Relaxed structures: CsO3

Films of CsO3 with (001) faces were cut to different thicknesses. Each has the bulk's composition, and bare surfaces. The in-plane lattice was held at the bulk's, and all atoms relaxed.

The (001) surface of CsO3 (P21/c), 3.9 Å film, relaxed in PBEsol:
8
Lattice="6.8779 0 0 0 6.0112 0 0 0 16.2546" pbc="T T F"
Cs 0.425 1.962 7.106
O 4.001 1.982 7.073
O 1.147 5.093 7.572
O 3.984 1.03 8.038
O 6.848 4.981 8.217
O 2.807 0.918 8.683
Cs 3.529 4.05 9.149
O 6.83 4.029 9.181
